Computed properties of NbWCo10 (P312)

The starting structure is that of WAl5 (P6_322), with Al replaced by Co and half of the W replaced by Nb in one ordered arrangement.

The geometry is from r2SCAN (VASP, 450 eV cutoff) under symmetry constraints. Values from PBEsol (VASP), the machine-learned potential SevenNet-0 and optPBE-vdW (VASP) follow a separate relaxation.

Computing times, on virtual CPUs of a shared Intel Xeon server
Method | k-points | One run
r2SCAN (VASP) | 9×9×4 | not given
r2SCAN (GPAW) | 9×9×4 | 19 min on 8 CPUs
PBEsol (VASP) | 9×9×4 | not given
optPBE-vdW (VASP) | 9×9×4 | not given
SevenNet-0 | n/a | under 1 s on 1 CPU
PBEsol+DMFT (w2dynamics) | 10×10×6 | not given
One run is the wall time to compute the 12-atom cell from scratch, at fixed geometry with those k-points, plus any analysis of its bands, orbitals and charges, which differs between methods. DMFT's k-points and times are for primitive cells, which can have fewer atoms, and one run covers its bands and all the iterations of its loop.

r2SCAN tends to overstate a metal's moments. optPBE-vdW is a nonlocal van der Waals functional whose exchange was fitted to molecular dimers. The density of states is a broadened average over interpolated bands, and can be 20% or more from the value at the Fermi level itself. The spins were started parallel, and another order may lie lower.

The crystal is trigonal (P312). Its primitive cell in extended XYZ format, in Å:
12
Lattice="4.4012 0 0 -2.2006 3.8115 0 0 0 8.288" pbc="T T T"
Co 0 0 4.144
Co 0 0 0
Co 0 2.541 4.144
Co 2.201 1.271 0
Co 0.695 1.241 6.233
Co -0.695 1.241 2.055
Co -0.778 3.793 2.055
Co 0.778 3.793 6.233
Co -1.473 2.589 6.233
Co 1.473 2.589 2.055
Nb 2.201 1.271 4.144
W 0 2.541 0

Property | r2SCAN | PBEsol | SevenNet-0 | optPBE-vdW
Formation energy (eV/atom) | 0.129 | 0.018 | −0.074 | 0.026
Spin moment per atom (μB) | 1.16 | 0.75 | n/a | 0.83
Volume per atom (Å³) | 11.59 | 11.13 | 11.68 | 11.71
Bulk modulus (GPa) | n/a | n/a | 218 | n/a
Density of states within 0.4 eV of E_F (states/eV per atom) | 1.01 | 1.34 | n/a | 1.36

It has no band gap in r2SCAN, and the states at the Fermi level are mainly Co d. Dynamical mean-field theory (PBEsol+DMFT in w2dynamics; U = 7.3 eV and J = 0.88 eV on Co d; U = 3 eV and J = 0.48 eV on Nb d) describes the paramagnet at 600 K. Such results depend on U and J. The paramagnet is a Fermi liquid. It has a mass enhancement of 1.7 and no large unscreened d moment.

At 0 K, SevenNet-0 finds no imaginary vibration in a supercell of 48 atoms. In r2SCAN it is unstable against its elements.